Relaxed structures: PuBr3

In PuBr3, one Pu atom in 6 was replaced by Zr, Cd or La. All runs used one cell of 24 atoms, in which the atoms and the lattice relaxed.

Cd substituting for Pu in PuBr3 (Cmcm), 1 in 6, spin-polarized, relaxed in rVV10:
{"group": "Amm2", "cell": {"a": 9.238, "b": 12.091, "c": 12.724}, "sites": [["Br", "2a", 0, 0, 0.9133], ["Br", "2b", 0.5, 0, 0.7586], ["Br", "4c", 0.1826, 0, 0.1866], ["Br", "4c", 0.3214, 0, 0.4754], ["Br", "4d", 0, 0.1603, 0.4144], ["Br", "4e", 0.5, 0.1676, 0.2555], ["Br", "8f", 0.1852, 0.1652, 0.6894], ["Br", "8f", 0.3175, 0.1673, 0.9765], ["Cd", "2a", 0, 0, 0.5797], ["Pu", "2b", 0.5, 0, 0.0936], ["Pu", "4d", 0, 0.1732, 0.0717], ["Pu", "4e", 0.5, 0.1633, 0.592]]}

La substituting for Pu in PuBr3 (Cmcm), 1 in 6, spin-polarized, relaxed in rVV10:
{"group": "Amm2", "cell": {"a": 9.222, "b": 12.423, "c": 12.662}, "sites": [["Br", "2a", 0, 0, 0.9054], ["Br", "2b", 0.5, 0, 0.7554], ["Br", "4c", 0.1828, 0, 0.1868], ["Br", "4c", 0.3165, 0, 0.4792], ["Br", "4d", 0, 0.1664, 0.4104], ["Br", "4e", 0.5, 0.1644, 0.2575], ["Br", "8f", 0.1862, 0.1734, 0.6913], ["Br", "8f", 0.317, 0.1659, 0.9761], ["La", "2a", 0, 0, 0.5817], ["Pu", "2b", 0.5, 0, 0.0937], ["Pu", "4d", 0, 0.1655, 0.0695], ["Pu", "4e", 0.5, 0.1683, 0.5937]]}
